Relaxed structures: MgZnAl4O8

Biaxial strain was applied to MgZnAl4O8 in the (001) plane. Positive strain is tensile. The atoms and the rest of the lattice relaxed, so that the only stress is the imposed one.

MgZnAl4O8 (F-43m), +0.75% biaxial strain in the (001) plane, relaxed in PBE (VASP):
{"group": "I-4m2", "cell": {"a": 5.822, "c": 8.105}, "sites": [["Al", "8i", 0, 0.2515, 0.8744], ["Mg", "2b", 0, 0, 0.5], ["O", "8i", 0, 0.22, 0.1118], ["O", "8i", 0, 0.2786, 0.6375], ["Zn", "2c", 0, 0.5, 0.25]]}

MgZnAl4O8 (F-43m), +1.5% biaxial strain in the (001) plane, relaxed in PBE (VASP):
{"group": "I-4m2", "cell": {"a": 5.865, "c": 8.038}, "sites": [["Al", "8i", 0, 0.2516, 0.8745], ["Mg", "2b", 0, 0, 0.5], ["O", "8i", 0, 0.2187, 0.1129], ["O", "8i", 0, 0.2798, 0.6364], ["Zn", "2c", 0, 0.5, 0.25]]}

MgZnAl4O8 (F-43m), +2.25% biaxial strain in the (001) plane, relaxed in PBE (VASP):
{"group": "I-4m2", "cell": {"a": 5.908, "c": 7.972}, "sites": [["Al", "8i", 0, 0.2518, 0.8746], ["Mg", "2b", 0, 0, 0.5], ["O", "8i", 0, 0.2175, 0.1141], ["O", "8i", 0, 0.2811, 0.6353], ["Zn", "2c", 0, 0.5, 0.25]]}

MgZnAl4O8 (F-43m), +2.25% biaxial strain in the (001) plane, other dimensions held, relaxed in PBE (VASP):
{"group": "I-4m2", "cell": {"a": 5.908, "c": 8.172}, "sites": [["Al", "8i", 0, 0.2517, 0.8744], ["Mg", "2b", 0, 0, 0.5], ["O", "8i", 0, 0.219, 0.1117], ["O", "8i", 0, 0.2797, 0.6377], ["Zn", "2c", 0, 0.5, 0.25]]}
